Relaxed structures: LiTi3S6

One point defect at a time was put into LiTi3S6: Ti vacancy (site 1 of 2); Li-on-Ti antisite (site 2 of 2). The perfect cell has 30 atoms. Its lattice was held, and the atoms relaxed.

A neutral Ti vacancy (site 1 of 2) in LiTi3S6 (P-3m1), 30-atom cell, relaxed in PBE+D3(BJ) (VASP):
{"group": "P-31m", "cell": {"a": 5.827, "c": 17.144}, "sites": [["Li", "1b", 0, 0, 0.5], ["Li", "2d", "1/3", "2/3", 0.5], ["S", "6k", 0, 0.3327, 0.4068], ["S", "6k", 0, 0.3333, 0.0808], ["S", "6k", 0, 0.3356, 0.7637], ["Ti", "2c", "1/3", "2/3", 0], ["Ti", "2e", 0, 0, 0.3173], ["Ti", "4h", "1/3", "2/3", 0.3184]]}

A neutral Li-on-Ti antisite (site 2 of 2) in LiTi3S6 (P-3m1), 30-atom cell, relaxed in PBE+D3(BJ) (VASP):
{"group": "P31m", "cell": {"a": 5.827, "c": 17.144}, "sites": [["Li", "1a", 0, 0, 0.323], ["Li", "1a", 0, 0, 0.4883], ["Li", "2b", "1/3", "2/3", 0.4938], ["S", "3c", 0, 0.3336, 0.7615], ["S", "3c", 0, 0.3337, 0.0848], ["S", "3c", 0, 0.342, 0.4091], ["S", "3c", 0, 0.658, 0.2403], ["S", "3c", 0, 0.6667, 0.9183], ["S", "3c", 0, 0.6675, 0.5927], ["Ti", "1a", 0, 0, 0.0021], ["Ti", "1a", 0, 0, 0.6799], ["Ti", "2b", "1/3", "2/3", 0.0022], ["Ti", "2b", "1/3", "2/3", 0.3176], ["Ti", "2b", "1/3", "2/3", 0.6797]]}
